Computed properties of CuAuBiSn2 (P3m1)

CuAuBiSn2 was derived from PdAuAgSn2 (P3m1; itself made from Pd2AuSn2 by substitution) by replacing Pd by Cu, then replacing Ag by Bi.

PBEsol: plane-wave DFT (GPAW), gave the structure
HSE06: hybrid DFT (our DFT code), relaxed for itself
PET-OMat-S: machine-learned potential, relaxed for itself
HISS: hybrid DFT (our DFT code), relaxed for itself

Computing times, on virtual CPUs of a shared AMD EPYC server
Method | k-points | One run
PBEsol (GPAW) | 10×10×7 | not given
TM (VASP) | 10×10×7 | not given
HSE06 (our DFT code) | 8×8×6 | 77 s on 6 CPUs
HISS (our DFT code) | 8×8×6 | 65 s on 6 CPUs
PET-OMat-S | n/a | under 1 s on 1 CPU
One run is the wall time to compute the 5-atom cell from scratch, at fixed geometry with those k-points, plus any analysis of its bands, orbitals and charges, which differs between methods.

The cell's proportions changed by 58% as it relaxed. HSE06 tends to make a metal's bands too wide and its moments too large, so a GGA is often nearer to measurement. HISS tends to make a metal's bands too wide and its moments too large, so a GGA is often nearer to measurement. HISS is a doubly range-separated hybrid on PBE, with exact exchange only at middle range. The density of states is a broadened average over interpolated bands, and can be 20% or more from the value at the Fermi level itself.

Property | PBEsol | HSE06 | PET-OMat-S | HISS
Formation energy (eV/atom) | −0.015 | 0.058 | 0.021 | n/a
Volume per atom (Å³) | 23.04 | 23.64 | 24.51 | 23.43
Bulk modulus (GPa) | n/a | 64 | 55 | n/a
Density of states at E_F (states/eV per atom) | 0.44 | 0.38 | n/a | 0.36
Highest phonon at Γ (cm⁻¹) | n/a | 173 | 165 | 177

It has no band gap in PBEsol. It has none in HSE06 or HISS either. r2SCAN in the program GPAW has no result, as it relaxes the parent to another structure. r2SCAN in our DFT code has no result, as it relaxes the parent to another structure.

At 0 K, PBEsol in our DFT code finds no imaginary vibration at the zone centre.

The crystal is trigonal (P3m1). Its primitive cell in JSON:
{"lattice_angstrom": [[4.0953, 0.0, 0.0], [-2.0477, 3.5467, 0.0], [0.0, 0.0, 7.9324]], "species": ["Cu", "Bi", "Sn", "Sn", "Au"], "fractional": [[0.6667, 0.3333, 0.4292], [0.0, 0.0, 0.8677], [0.0, 0.0, 0.2841], [0.3333, 0.6667, 0.5853], [0.6667, 0.3333, 0.0838]]}